Magnetic moments of NiCuCd3P10 (R3m)

The starting structure is that of Cu2Cd3P10 (R3m), with the Cu on one of its sites replaced by Ni.

VASP relaxed the atoms and the lattice in PBE, with PBE PAW potentials (P, Ni_pv, Cu, Cd), a 520 eV cutoff, Gaussian smearing of 0.1 eV and 5×5×5 k-points along the computed cell's own vectors. The spins are collinear and spin–orbit coupling is left out, so no moment has an orbital part. An atom's moment is the part within a sphere round it, so the atoms' moments needn't add up to the cell's.

Computing times, on virtual CPUs of a shared Intel Xeon server
Method | k-points | Work | Runs | Total CPU time
PBE (VASP) | 5×5×5 | 1 cell of 15 atoms, relaxed | 3 | 37 min
A total includes any relaxation, mostly from another method's geometry, and further runs for band edges, spin states, other properties or references, whose cells and meshes can differ.

The PBE formation energy is against the pure elements, each relaxed by the same method, and has no fitted corrections. In a test on known compounds, such values lay typically 0.05 eV per atom from measured enthalpies, and over 0.18 in one case of ten. It doesn't show whether the crystal is stable against other compounds.

The crystal is trigonal, R3m (No. 160, hexagonal axes), with a = 7.467 Å, c = 18.191 Å. These and the sites are of the conventional cell, and the computed one has 15 atoms.

Element | Site | Position | Spin moment in PBE (μB)
P | 9b | 0.0082, 0.5041, 0.0089 | 0.00
P | 9b | 0.3497, 0.1749, 0.1634 | 0.00
P | 9b | 0.3417, 0.1709, 0.0428 | 0.00
P | 3a | 0, 0, 0.8733 | 0.00
Ni | 3a | 0, 0, 0.3838 | 0.00
Cu | 3a | 0, 0, 0.0020 | 0.00
Cd | 9b | 0.2048, 0.4096, 0.1985 | 0.00

Property | Method and value
Net spin moment of the 15-atom cell | PBE gives 0.00 μB
Formation energy | PBE gives −0.124 eV/atom
Volume | PBE gives 19.52 Å³ per atom

In PBE the state given has no atom with a moment of 0.1 μB or more, and no gap or one of under 0.1 eV. Its spins started with sizes of 1.5 μB on Ni. The crystal was relaxed from a start with parallel spins. No antiparallel start was tried, and one might keep its moments. The relaxation kept the symmetry of the atoms and their starting spins. Any distortions of under 0.02 Å were then averaged out.